Relaxed structures: ZrTa

Films of ZrTa with (010) faces were cut to different thicknesses. Each has the bulk's composition, and bare surfaces. Indices refer to the conventional cell of the ordered crystal (Cmmm). On the cubic axes of the simpler crystal in which Zr and Ta aren't told apart, (010) is of the type {110}. The in-plane lattice was held at the bulk's, and all atoms relaxed.

The (010) surface of ZrTa (Cmmm), 7.2 Å film, relaxed in PBEsol:
6
Lattice="3.3687 0 0 0 4.881 0 0 0 17.7695" pbc="T T F"
Zr 0 2.44 6.395
Ta 1.684 0 6.765
Ta 0 0 8.885
Zr 1.684 2.44 8.885
Ta 1.684 0 11.004
Zr 0 2.44 11.375

The (010) surface of ZrTa (Cmmm), 9.5 Å film, relaxed in PBEsol:
8
Lattice="3.3687 0 0 0 4.881 0 0 0 20.1543" pbc="T T F"
Zr 0 2.44 6.317
Ta 1.684 0 6.811
Zr 1.684 2.44 8.794
Ta 0 0 8.92
Ta 1.684 0 11.235
Zr 0 2.44 11.361
Ta 0 0 13.343
Zr 1.684 2.44 13.838

The (010) surface of ZrTa (Cmmm), 11.9 Å film, relaxed in PBEsol:
10
Lattice="3.3687 0 0 0 4.881 0 0 0 22.5391" pbc="T T F"
Zr 0 2.44 6.303
Ta 1.684 0 6.843
Zr 1.684 2.44 8.772
Ta 0 0 8.948
Ta 1.684 0 11.27
Zr 0 2.44 11.27
Ta 0 0 13.591
Zr 1.684 2.44 13.767
Ta 1.684 0 15.696
Zr 0 2.44 16.236

The (010) surface of ZrTa (Cmmm), 14.3 Å film, relaxed in PBEsol:
12
Lattice="3.3687 0 0 0 4.881 0 0 0 24.9239" pbc="T T F"
Zr 0 2.44 6.323
Ta 1.684 0 6.851
Zr 1.684 2.44 8.767
Ta 0 0 8.961
Ta 1.684 0 11.31
Zr 0 2.44 11.259
Ta 0 0 13.613
Zr 1.684 2.44 13.665
Ta 1.684 0 15.962
Zr 0 2.44 16.157
Ta 0 0 18.073
Zr 1.684 2.44 18.601
